Crystal record: V2C (R-3m)

This crystal was modelled from Mo2C (R-3m) by replacing Mo by V.

Method
r2SCAN: meta-GGA DFT (our DFT code), gave the structure
HSE06: hybrid DFT (our DFT code), relaxed for itself

Computing times, on virtual CPUs of a shared AMD EPYC server
Method | k-points | One run
r2SCAN (our DFT code) | 14×14×14 | 28 s on 1 CPU
r2SCAN+rVV10 (VASP) | 14×14×14 | not given
HSE06 (our DFT code) | 11×11×11 | 21 s on 4 CPUs
RPA@r2SCAN (VASP) | n/a | not given
PBEsol+DMFT (w2dynamics) | 20×20×20 | not given
One run is the wall time to compute the 3-atom cell from scratch, at fixed geometry with those k-points, plus any analysis of its bands, orbitals and charges, which differs between methods. The RPA's time for a cell covers about twenty starts of its program, on the primitive cell and several k-meshes, which count as one run. DMFT's k-points and times are for primitive cells, which can have fewer atoms, and one run covers its bands and all the iterations of its loop.

A machine-learned potential finds that this structure, once disturbed, distorts and gains at least 49 meV per atom. The formation energy's elemental references include diamond-cubic C. The plasma energy is the unscreened one, from the bands' slopes on the Fermi surface, which was sampled on a fine grid of its own, and not on the k-mesh. It is not the plasmon's energy, which is shifted by transitions between bands. Among metals that have been measured, Drude fits to optical data mostly come within 10% of such values for simple and noble metals. They are up to about 40% lower for transition metals and their compounds, and lower still for strongly correlated ones. The mean over directions is a root mean square. The product ρλ of resistivity and mean free path follows from the Fermi surface alone, which was sampled on a fine grid of its own, and not on the k-mesh. It assumes one mean free path λ for all electrons, and gives neither ρ nor λ by itself. The smaller it is, the less resistivity a thin film's or wire's surfaces add. As a guide to real films it is rough: among metals that have been measured, fits to resistivity against thickness match it for some, and are larger for most, at times tenfold. The mean over directions is a harmonic one. HSE06 tends to make a metal's bands too wide and its moments too large, so a GGA is often nearer to measurement.

Structure
The crystal is trigonal (R-3m). Its primitive cell in fractional coordinates:
a, b, c = 2.92, 2.92, 4.764 Å; α, β, γ = 90°, 107.85°, 120°
C 0 0 0
V 0.5044 0.2522 0.7567
V 0.4956 0.7478 0.2433

Properties
Property | Method and value
Formation energy (eV/atom) | r2SCAN gives −0.498, HSE06 gives −0.512
Volume per atom (Å³) | r2SCAN gives 10.97, HSE06 gives 10.73
Drude plasma energy (mean over directions), in eV | r2SCAN gives 3.54
Resistivity times mean free path, ρλ (mean over directions), in 10⁻¹⁶ Ω m² | r2SCAN gives 10.00

It has no band gap in r2SCAN, and the states at the Fermi level are mainly V d. It has none in HSE06 either. GAM in the program VASP disagrees on the formation energy, giving −0.067 eV/atom. Dynamical mean-field theory (PBEsol+DMFT in w2dynamics; U = 4.9 eV and J = 0.64 eV on V d) describes the paramagnet at 600 K. Such results depend on U and J. The paramagnet is a Fermi liquid. It has a mass enhancement of 1.2 and no large unscreened d moment.

Stability
At 0 K, r2SCAN finds no imaginary vibration at the zone centre, though PBEsol in our DFT code finds it unstable against strain. The RPA's numerical error is about 5 meV per atom in a crystal with a clear gap and 15 in one without, or at times three times that, so it doesn't resolve smaller differences. In RPA@r2SCAN (VASP), at the r2SCAN geometry, this crystal's formation energy from the elements is −0.421 eV/atom.